Relaxed structures: AlCu

In AlCu, every Al atom was replaced by Ir or Au. Each began in the structure of AlCu, and the atoms and the lattice relaxed within its symmetry.

AlCu (P4/mmm), relaxed in PBE (VASP):
{"group": "P4/mmm", "cell": {"a": 2.861, "c": 3.303}, "sites": [["Al", "1a", 0, 0, 0], ["Cu", "1d", 0.5, 0.5, 0.5]]}

AlCu (P4/mmm), relaxed in LDA (Quantum ESPRESSO):
{"group": "P4/mmm", "cell": {"a": 2.807, "c": 3.188}, "sites": [["Al", "1a", 0, 0, 0], ["Cu", "1d", 0.5, 0.5, 0.5]]}

AlCu (P4/mmm), relaxed in r2SCAN+rVV10 (VASP):
{"group": "P4/mmm", "cell": {"a": 2.841, "c": 3.196}, "sites": [["Al", "1a", 0, 0, 0], ["Cu", "1d", 0.5, 0.5, 0.5]]}

IrCu (P4/mmm), relaxed in PBE (VASP):
{"group": "P4/mmm", "cell": {"a": 2.679, "c": 3.745}, "sites": [["Cu", "1d", 0.5, 0.5, 0.5], ["Ir", "1a", 0, 0, 0]]}

IrCu (P4/mmm), relaxed in LDA (Quantum ESPRESSO):
{"group": "P4/mmm", "cell": {"a": 2.647, "c": 3.581}, "sites": [["Cu", "1d", 0.5, 0.5, 0.5], ["Ir", "1a", 0, 0, 0]]}

IrCu (P4/mmm), relaxed in r2SCAN+rVV10 (VASP):
{"group": "P4/mmm", "cell": {"a": 2.662, "c": 3.67}, "sites": [["Cu", "1d", 0.5, 0.5, 0.5], ["Ir", "1a", 0, 0, 0]]}

AuCu (P4/mmm), relaxed in PBE (VASP):
{"group": "P4/mmm", "cell": {"a": 2.876, "c": 3.628}, "sites": [["Au", "1a", 0, 0, 0], ["Cu", "1d", 0.5, 0.5, 0.5]]}

AuCu (P4/mmm), relaxed in LDA (Quantum ESPRESSO):
{"group": "P4/mmm", "cell": {"a": 2.801, "c": 3.509}, "sites": [["Au", "1a", 0, 0, 0], ["Cu", "1d", 0.5, 0.5, 0.5]]}

IrCu (P4/mmm), held on the lattice of AlCu, spin-polarized, relaxed in PBE (VASP):
{"group": "P4/mmm", "cell": {"a": 2.861, "c": 3.302}, "sites": [["Cu", "1d", 0.5, 0.5, 0.5], ["Ir", "1a", 0, 0, 0]]}

IrCu (P4/mmm), held on the lattice of AlCu, spin-polarized, relaxed in LDA (Quantum ESPRESSO):
{"group": "P4/mmm", "cell": {"a": 2.808, "c": 3.19}, "sites": [["Cu", "1d", 0.5, 0.5, 0.5], ["Ir", "1a", 0, 0, 0]]}

IrCu (P4/mmm), held on the lattice of AlCu, spin-polarized, relaxed in r2SCAN+rVV10 (VASP):
{"group": "P4/mmm", "cell": {"a": 2.841, "c": 3.196}, "sites": [["Cu", "1d", 0.5, 0.5, 0.5], ["Ir", "1a", 0, 0, 0]]}
